Orthorhombic SrLuFe2O5 from first principles

The starting structure is that of BaHoFe2O5 (Pmma), with Ba replaced by Sr, and Ho replaced by Lu.

Method
VASP relaxed the atoms and the lattice in PBE+U, with PBE PAW potentials (O, Fe_pv, Sr_sv, Lu_3), a 520 eV cutoff, Gaussian smearing of 0.05 eV, U = 5.3 eV on Fe d and 3×6×3 k-points along the computed cell's own vectors. r2SCAN was run once at that geometry, with no U, from the same starting spins. The spins are collinear and spin–orbit coupling is left out, so no moment has an orbital part. An atom's moment is the part within a sphere round it, so the atoms' moments needn't add up to the cell's. In a test, such moments on V to Ni lay typically 0.2 to 0.4 μB from measured ordered moments. In a test, a search of spin orders like the one below ended with antiparallel spins for three in four known antiferromagnets, and with parallel ones for seven in eight ferromagnets.

Computing times, on virtual CPUs of a shared server
Method | k-points | Work | Runs | Total CPU time
PBE+U (VASP) | 3×6×3 | 1 cell of 18 atoms, relaxed | 11 | 2.5 h
r2SCAN (VASP) | 3×6×3 | 1 cell of 18 atoms, fixed geometry | 1 | 59 min
A total includes any relaxation, mostly from another method's geometry, and further runs for band edges, spin states, other properties or references, whose cells and meshes can differ.

A machine-learned potential finds that the relaxed structure, once disturbed, distorts and gains about 35 meV per atom or more. With the Lu_3 pseudopotential, Lu's bonds to O and F come out up to about 1% shorter than in all-electron runs with the same functional, and volumes up to 4% smaller. The PBE+U formation energy is against the pure elements, each relaxed by the same method but with no U on Fe. It includes the fitted corrections of Wang et al. (2021) that the Materials Project uses: −0.687 eV for each O and −2.256 eV for each Fe. In a test on known compounds, such values lay typically 0.05 eV per atom from measured enthalpies, and over 0.18 in one case of ten. It doesn't show whether the crystal is stable against other compounds.

Structure
The crystal is orthorhombic (Pmma). Its 18-atom cell in fractional coordinates:
a, b, c = 7.758, 3.902, 7.579 Å; α, β, γ = 90°, 90°, 90°
O 0.25 0.5 0.0091
O 0.75 0.5 0.9909
O 0.25 0 0.3159
O 0.75 0 0.6841
O 0.75 0 0.3214
O 0.25 0 0.6786
O 0.0049 0.5 0.3202
O 0.4951 0.5 0.3202
O 0.5049 0.5 0.6798
O 0.9951 0.5 0.6798
Fe 0.25 0.5 0.2629
Fe 0.75 0.5 0.7371
Fe 0.75 0.5 0.2814
Fe 0.25 0.5 0.7186
Sr 0 0 0
Sr 0.5 0 0
Lu 0 0 0.5
Lu 0.5 0 0.5

Spin moments in μB, in the same order of atoms:
PBE+U: 0.17 −0.17 0.15 −0.15 −0.09 0.09 0.04 0.04 −0.04 −0.04 4.16 −4.16 −3.79 3.78 0.00 0.00 0.00 0.00
r2SCAN: 0.20 −0.20 0.19 −0.19 −0.15 0.15 0.02 0.02 −0.02 −0.02 3.91 −3.91 −3.71 3.71 0.00 0.00 0.00 0.00

Results
Property | Method and value
Net spin moment of the 18-atom cell | PBE+U gives 0.00 μB, r2SCAN gives 0.00 μB
Formation energy | PBE+U gives −2.587 eV/atom
Volume | PBE+U gives 12.75 Å³ per atom

In PBE+U the state given has antiparallel spins that cancel, and a gap at the computed k-points. Its spins started with sizes of 5 μB on Fe. The crystal was first relaxed from a start with parallel spins, and two other patterns of signs were then tried at that geometry. The lower lay 70 meV per atom of Fe below the first state, so it was relaxed in its turn and is the one given. The first had parallel spins, with a net moment of 18.00 μB for this cell. An order that wasn't tried may lie lower. The relaxation kept the symmetry of the atoms and their starting spins. Any distortions of under 0.02 Å were then averaged out.